Relaxed structures: TaS2

In TaS2, one Ta atom in 18 was replaced by Sn or Pb. All runs used one cell of 54 atoms, in which the atoms and the lattice relaxed.

Sn substituting for Ta in TaS2 (P-3m1), 1 in 18, relaxed in r2SCAN+D3(BJ):
{"group": "R-3m", "cell": {"a": 10.182, "c": 35.325}, "sites": [["S", "18h", 0.0981, 0.549, 0.6259], ["S", "18h", 0.109, 0.218, 0.2884], ["S", "18h", 0.1102, 0.5551, 0.1247], ["S", "18h", 0.1104, 0.2207, 0.6247], ["S", "18h", 0.1104, 0.2208, 0.7902], ["S", "18h", 0.1108, 0.5554, 0.7907], ["Sn", "3a", 0, 0, 0], ["Ta", "3b", 0, 0, 0.5], ["Ta", "6c", 0, 0, 0.1663], ["Ta", "6c", 0, 0, 0.3324], ["Ta", "18f", 0, 0.3488, 0], ["Ta", "18g", 0, 0.3387, 0.5]]}

Sn substituting for Ta in TaS2 (P-3m1), 1 in 18, relaxed in rVV10:
{"group": "R-3m", "cell": {"a": 10.323, "c": 35.456}, "sites": [["S", "18h", 0.0958, 0.5479, 0.6253], ["S", "18h", 0.1089, 0.2178, 0.2881], ["S", "18h", 0.1102, 0.5551, 0.1244], ["S", "18h", 0.1103, 0.2207, 0.7896], ["S", "18h", 0.1106, 0.2213, 0.6241], ["S", "18h", 0.1107, 0.5553, 0.7902], ["Sn", "3a", 0, 0, 0], ["Ta", "3b", 0, 0, 0.5], ["Ta", "6c", 0, 0, 0.1662], ["Ta", "6c", 0, 0, 0.3327], ["Ta", "18f", 0, 0.3483, 0], ["Ta", "18g", 0, 0.3394, 0.5]]}

Sn substituting for Ta in TaS2 (P-3m1), 1 in 18, relaxed in r2SCAN+rVV10:
{"group": "R-3m", "cell": {"a": 10.191, "c": 35.461}, "sites": [["S", "18h", 0.098, 0.549, 0.626], ["S", "18h", 0.109, 0.218, 0.2885], ["S", "18h", 0.1103, 0.5552, 0.1248], ["S", "18h", 0.1103, 0.2207, 0.6248], ["S", "18h", 0.1105, 0.221, 0.7903], ["S", "18h", 0.1109, 0.5554, 0.7908], ["Sn", "3a", 0, 0, 0], ["Ta", "3b", 0, 0, 0.5], ["Ta", "6c", 0, 0, 0.1664], ["Ta", "6c", 0, 0, 0.3324], ["Ta", "18f", 0, 0.3488, 0], ["Ta", "18g", 0, 0.3383, 0.5]]}

Sn substituting for Ta in TaS2 (P-3m1), 1 in 18, relaxed in HSE06+D3(BJ):
{"group": "R-3m", "cell": {"a": 10.02, "c": 33.975}, "sites": [["S", "18h", 0.0984, 0.5492, 0.6242], ["S", "18h", 0.1086, 0.2172, 0.2862], ["S", "18h", 0.1102, 0.5551, 0.1227], ["S", "18h", 0.1103, 0.2206, 0.788], ["S", "18h", 0.1104, 0.2209, 0.6227], ["S", "18h", 0.111, 0.5555, 0.7886], ["Sn", "3a", 0, 0, 0], ["Ta", "3b", 0, 0, 0.5], ["Ta", "6c", 0, 0, 0.1664], ["Ta", "6c", 0, 0, 0.3322], ["Ta", "18f", 0, 0.3499, 0], ["Ta", "18g", 0, 0.3393, 0.5]]}

Pb substituting for Ta in TaS2 (P-3m1), 1 in 18, relaxed in r2SCAN+D3(BJ):
{"group": "R-3m", "cell": {"a": 10.233, "c": 35.25}, "sites": [["Pb", "3a", 0, 0, 0], ["S", "18h", 0.0861, 0.543, 0.6244], ["S", "18h", 0.1086, 0.2172, 0.2895], ["S", "18h", 0.1098, 0.5549, 0.1251], ["S", "18h", 0.1101, 0.2203, 0.79], ["S", "18h", 0.1107, 0.5554, 0.7908], ["S", "18h", 0.111, 0.5555, 0.291], ["Ta", "3b", 0, 0, 0.5], ["Ta", "6c", 0, 0, 0.1663], ["Ta", "6c", 0, 0, 0.3334], ["Ta", "18f", 0, 0.3453, 0], ["Ta", "18g", 0, 0.3405, 0.5]]}

Pb substituting for Ta in TaS2 (P-3m1), 1 in 18, relaxed in rVV10:
{"group": "R-3m", "cell": {"a": 10.38, "c": 35.347}, "sites": [["Pb", "3a", 0, 0, 0], ["S", "18h", 0.0835, 0.5418, 0.6236], ["S", "18h", 0.1086, 0.2172, 0.2894], ["S", "18h", 0.1098, 0.5549, 0.1248], ["S", "18h", 0.11, 0.22, 0.7895], ["S", "18h", 0.1104, 0.5552, 0.2904], ["S", "18h", 0.1105, 0.5552, 0.7903], ["Ta", "3b", 0, 0, 0.5], ["Ta", "6c", 0, 0, 0.1661], ["Ta", "6c", 0, 0, 0.3337], ["Ta", "18f", 0, 0.3441, 0], ["Ta", "18g", 0, 0.3412, 0.5]]}

Pb substituting for Ta in TaS2 (P-3m1), 1 in 18, relaxed in r2SCAN+rVV10:
{"group": "R-3m", "cell": {"a": 10.242, "c": 35.362}, "sites": [["Pb", "3a", 0, 0, 0], ["S", "18h", 0.0861, 0.5431, 0.6245], ["S", "18h", 0.1086, 0.2173, 0.2896], ["S", "18h", 0.1099, 0.555, 0.1251], ["S", "18h", 0.1102, 0.2204, 0.7902], ["S", "18h", 0.1108, 0.5554, 0.7909], ["S", "18h", 0.1111, 0.2222, 0.6245], ["Ta", "3b", 0, 0, 0.5], ["Ta", "6c", 0, 0, 0.1663], ["Ta", "6c", 0, 0, 0.3333], ["Ta", "18f", 0, 0.3455, 0], ["Ta", "18g", 0, 0.3401, 0.5]]}

Pb substituting for Ta in TaS2 (P-3m1), 1 in 18, relaxed in HSE06+D3(BJ):
{"group": "R-3m", "cell": {"a": 10.057, "c": 33.898}, "sites": [["Pb", "3a", 0, 0, 0], ["S", "18h", 0.0881, 0.544, 0.623], ["S", "18h", 0.1081, 0.2162, 0.2867], ["S", "18h", 0.1097, 0.5549, 0.1231], ["S", "18h", 0.11, 0.2199, 0.7877], ["S", "18h", 0.1109, 0.5555, 0.7887], ["S", "18h", 0.111, 0.2219, 0.6225], ["Ta", "3b", 0, 0, 0.5], ["Ta", "6c", 0, 0, 0.1664], ["Ta", "6c", 0, 0, 0.3329], ["Ta", "18f", 0, 0.3484, 0], ["Ta", "18g", 0, 0.3419, 0.5]]}
